KCaP (P-62m)

This crystal was built from NaCaP (P-62m) by replacing Na by K.

r2SCAN: meta-GGA DFT (VASP), gave the structure
HSE06: hybrid DFT (VASP), at the r2SCAN geometry
PBEsol: plane-wave DFT (VASP), relaxed for itself
LDA+SOC: plane-wave DFT (GPAW), at the r2SCAN geometry

Computing times, on virtual CPUs of a shared Intel Xeon server
Method | k-points | One run
r2SCAN (VASP) | 4×4×6 | not given
r2SCAN (GPAW) | 4×4×6 | 6.5 min on 2 CPUs
PBEsol (VASP) | 4×4×6 | not given
LDA+SOC (GPAW) | 4×4×6 | 2.3 min on 2 CPUs
SCAN (GPAW) | 4×4×6 | 5.6 min on 2 CPUs
TASK (GPAW) | 4×4×6 | 6.9 min on 2 CPUs
CAM-B3LYP (VASP) | 2×2×3 | not given
HSE06 (VASP) | 3×3×4 | not given
One run is the wall time to compute the 9-atom cell from scratch, at fixed geometry with those k-points, plus any analysis of its bands, orbitals and charges, which differs between methods. Semilocal runs correct the energies, forces and stresses of HSE06 (VASP) for a coarse k-mesh, and a single run's time leaves them out.

A machine-learned potential finds that this structure, once disturbed, distorts and gains at least 177 meV per atom. The formation energy's elemental references include orthorhombic P. The HSE06 k-mesh is coarse, which can put its gap about 0.1 eV off.

Property | r2SCAN | HSE06 | PBEsol | LDA+SOC
Band gap (eV) | 0.94 | 1.20 | 0.53 | 0.42
Formation energy (eV/atom) | −0.622 | n/a | −0.486 | n/a
Volume per atom (Å³) | 27.95 | n/a | 27.14 | n/a
Harmonic-mean electron mass (m_e) | 0.201 | 0.172 | 0.155 | n/a
Harmonic-mean hole mass (m_e) | n/a | 0.91 | 0.70 | n/a
Highest TO phonon at Γ (cm⁻¹) | n/a | n/a | 282 | n/a

In r2SCAN the gap is direct; the valence edge is mainly P p; the conduction edge is mainly P s, Ca d and Ca s. CAM-B3LYP typically makes a semiconductor's gap 2.5 eV too wide. The hybrid CAM-B3LYP in the program VASP disagrees on the band gap, giving 3.91 eV. TASK in the program GPAW disagrees on the band gap, giving 1.80 eV.

At 0 K, PBEsol finds it unstable against strain.

{"space_group": "P-62m (No. 189)", "abc_angstrom": [7.997, 7.997, 4.543], "angles": [90, 90, 120], "sites": [["K", "3f", 0, 0.7496, 0], ["P", "1b", 0, 0, 0.5], ["P", "2c", 0.3333, 0.6667, 0], ["Ca", "3g", 0, 0.4067, 0.5]]}